CsNa2H2F (Immm)

The starting structure is a calculated one, made by putting other elements into a structure from the Materials Project or the Crystallography Open Database and relaxing it with the learned potential PET-OMat.

Method
HSE06: hybrid DFT (our DFT code), gave the structure
r2SCAN: meta-GGA DFT (our DFT code), relaxed for itself
HISS+SOC: hybrid DFT (our DFT code), at the HSE06 geometry
PET-MAD-S 1.6: machine-learned potential, relaxed for itself

Computing times, on virtual CPUs of a shared AMD EPYC server
Method | k-points | One run
HSE06 (our DFT code) | 7×7×7 | 26 s on 4 CPUs
HSE06 (VASP) | 4×4×4 | not given
r2SCAN (our DFT code) | 7×7×7 | 27 s on 1 CPU
r2SCAN+rVV10 (our DFT code) | 7×7×7 | 16 s on 1 CPU
MS1 (VASP) | 7×7×7 | not given
HISS+SOC (our DFT code) | 4×4×4 | 1.9 min on 2 CPUs
PET-MAD-S 1.6 | n/a | under 1 s on 1 CPU
One run is the wall time to compute the 6-atom cell from scratch, at fixed geometry with those k-points, plus any analysis of its bands, orbitals and charges, which differs between methods. Semilocal runs correct the energies, forces and stresses of HSE06 (VASP) and HISS+SOC (our DFT code) for a coarse k-mesh, and a single run's time leaves them out.

HISS is a doubly range-separated hybrid on PBE, with exact exchange only at middle range.

Properties
Property | Method and value
Band gap (eV) | HSE06 gives 3.77, r2SCAN gives 3.24, HISS+SOC gives 4.23
Formation energy (eV/atom) | HSE06 gives −1.049, r2SCAN gives −1.142, PET-MAD-S 1.6 gives −1.146
Volume per atom (Å³) | HSE06 gives 18.93, r2SCAN gives 18.59, PET-MAD-S 1.6 gives 18.43
Bulk modulus (GPa) | PET-MAD-S 1.6 gives 22
Harmonic-mean electron mass (m_e) | r2SCAN gives 0.521, HISS+SOC gives 0.540
Harmonic-mean hole mass (m_e) | r2SCAN gives 1.07, HISS+SOC gives 1.00
Shear modulus (GPa) | PET-MAD-S 1.6 gives 9
Debye temperature from elasticity (K) | PET-MAD-S 1.6 gives 224

In HSE06 the gap is indirect; the valence edge is mainly H s; the conduction edge is mainly Cs s and Na s.

Stability
At 0 K, PBEsol in our DFT code finds no imaginary vibration at the zone centre.

Structure
The crystal is orthorhombic (Immm). Its primitive cell in POSCAR format:
CsNa2H2F
1.0
-4.1251 0 0
0 4.6373 0
2.0626 -2.3186 -5.9362
H F Na Cs
2 1 2 1
Direct
0.2783 0.7783 0.5566
0.7217 0.2217 0.4434
0.5 0.5 0
0.6881 0.6881 0.3761
0.3119 0.3119 0.6239
0 0 0